Computed properties of YTa2Si2C (P4/mmm)

YTa2Si2C was built from YMo2Si2C (P4/mmm) by replacing Mo by Ta.

Method
Structure relaxed by r2SCAN in our DFT code. Relaxed separately: PBEsol (our DFT code).

Computing times, on virtual CPUs of a shared AMD EPYC server
Method | k-points | One run
r2SCAN (our DFT code) | 8×8×7 | 34 s on 1 CPU
PBEsol (our DFT code) | 8×8×7 | 19 s on 1 CPU
rSCAN (VASP) | 8×8×7 | not given
SCAN+rVV10 (VASP) | 8×8×7 | not given
HSE06 (our DFT code) | 7×7×6 | 49 s on 2 CPUs
HISS (our DFT code) | 7×7×6 | 50 s on 2 CPUs
One run is the wall time to compute the 6-atom cell from scratch, at fixed geometry with those k-points, plus any analysis of its bands, orbitals and charges, which differs between methods.

The formation energy's elemental references include diamond-cubic C. The plasma energy is the unscreened one, from the bands' slopes on the Fermi surface, which was sampled on a fine grid of its own, and not on the k-mesh. It is not the plasmon's energy, which is shifted by transitions between bands. Among metals that have been measured, Drude fits to optical data mostly come within 10% of such values for simple and noble metals. They are up to about 40% lower for transition metals and their compounds, and lower still for strongly correlated ones. The mean over directions is a root mean square. Spin-orbit coupling can matter with Ta: in tests on metals with 5d elements, it lowered the plasma energy by 5% typically and 17% at most. The product ρλ of resistivity and mean free path follows from the Fermi surface alone, which was sampled on a fine grid of its own, and not on the k-mesh. It assumes one mean free path λ for all electrons, and gives neither ρ nor λ by itself. The smaller it is, the less resistivity a thin film's or wire's surfaces add. As a guide to real films it is rough: among metals that have been measured, fits to resistivity against thickness match it for some, and are larger for most, at times tenfold. The mean over directions is a harmonic one, and can be far from the value in any one direction: here the values in the basal plane and along c differ by a factor of up to 1.8. Spin-orbit coupling can matter with Ta: in tests on W and Pt, it raised ρλ by 10 to 25%.

Properties
Formation energy (eV/atom): r2SCAN gives −0.621, PBEsol gives −0.597
Volume per atom (Å³): r2SCAN gives 16.78, PBEsol gives 16.48
Drude plasma energy (mean over directions), in eV: r2SCAN gives 3.25, PBEsol gives 3.29
Resistivity times mean free path, ρλ (mean over directions), in 10⁻¹⁶ Ω m²: r2SCAN gives 19.6, PBEsol gives 19.5

It has no band gap in r2SCAN. It has none in HSE06 or HISS either.

Stability
At 0 K, PBEsol finds an imaginary vibration in a supercell of 108 atoms, which may only come from too few k-points, though PBEsol in the program VASP finds no imaginary vibration at the zone centre.

Structure
data_YTa2Si2C
_symmetry_space_group_name_H-M 'P4/mmm'
_symmetry_Int_Tables_number 123
_cell_length_a 4.267
_cell_length_b 4.267
_cell_length_c 5.53
_cell_angle_alpha 90
_cell_angle_beta 90
_cell_angle_gamma 90
loop_
_atom_site_label
_atom_site_fract_x
_atom_site_fract_y
_atom_site_fract_z
C1 0 0 0.5
Si1 0.5 0.5 0.2109
Y1 0 0 0
Ta1 0 0.5 0.5